Computed properties of Pb2SrS3 (P-3m1)

This crystal was modelled from Ba2SrS3 (P-3m1) by replacing Ba by Pb.

VASP relaxed the cell in r2SCAN, with PBE PAW potentials (S, Sr_sv, Pb_d), a 520 eV cutoff, Gaussian smearing of 0.02 eV. That geometry also served for the hybrid HSE06 (VASP).

Computing times, on virtual CPUs of a shared Intel Xeon server
Method | k-points | One run
r2SCAN (VASP) | 6×6×2 | not given
MS2 (GPAW) | 6×6×2 | 2.6 min on 2 CPUs
MS0 (VASP) | 6×6×2 | not given
B1WC (VASP) | 4×4×1 | not given
HSE06 (VASP) | 4×4×1 | not given
One run is the wall time to compute the 6-atom cell from scratch, at fixed geometry with those k-points, plus any analysis of its bands, orbitals and charges, which differs between methods.

Spin-orbit coupling is left out of the gap, though the crystal holds Pb. The formation energy's elemental references include the S8 molecule. A mobility here is the drift mobility that phonons alone allow, with no impurities, defects or alloy disorder; a Hall mobility can be 0.6 to 2 times that. It is from the Boltzmann equation at the r2SCAN geometry, with bands fitted to a separate HSE06 run and spin–orbit coupling added. The phonons and couplings are PBEsol's, as the program for them takes no meta-GGA. The phonons are adjusted to match the speeds of sound and zone-centre vibrations of r2SCAN (VASP), and PBEsol's permittivity is lowered by a rule tuned to measured ones. In tests with r2SCAN the mobility was 0.7 to 1.2 times the highest measured one for the purest crystals (Si, Ge, GaAs and InP). Across 33 crystals this ratio was typically 1.3, as it was with PBEsol, and between 0.8 and 5 in four cases out of five. A change of under about 10% can be numerical.

The crystal is trigonal, P-3m1 (No. 164), with a = 4.247 Å, c = 10.409 Å. Its sites are S 1b (0, 0, 1/2), 2d (2/3, 1/3, 0.1660); Sr 1a (0, 0, 0); Pb 2d (1/3, 2/3, 0.3348).

At 0 K, r2SCAN finds no imaginary vibration at the zone centre.

Property | r2SCAN | HSE06
Band gap (eV) | 1.52 | 1.79
Formation energy (eV/atom) | −1.264 | n/a
Volume per atom (Å³) | 27.10 | n/a
Electron mobility at 300 K (mean over directions), in cm²/(V s) | 119.5 | n/a

In r2SCAN the gap is direct; the valence edge is mainly S p and Pb s; the conduction edge is mainly Pb p and S s. Local-orbital LDA in the program SIESTA disagrees on the band gap, giving 1.03 eV. PBEsol in the program Quantum ESPRESSO disagrees on the band gap, giving 1.04 eV.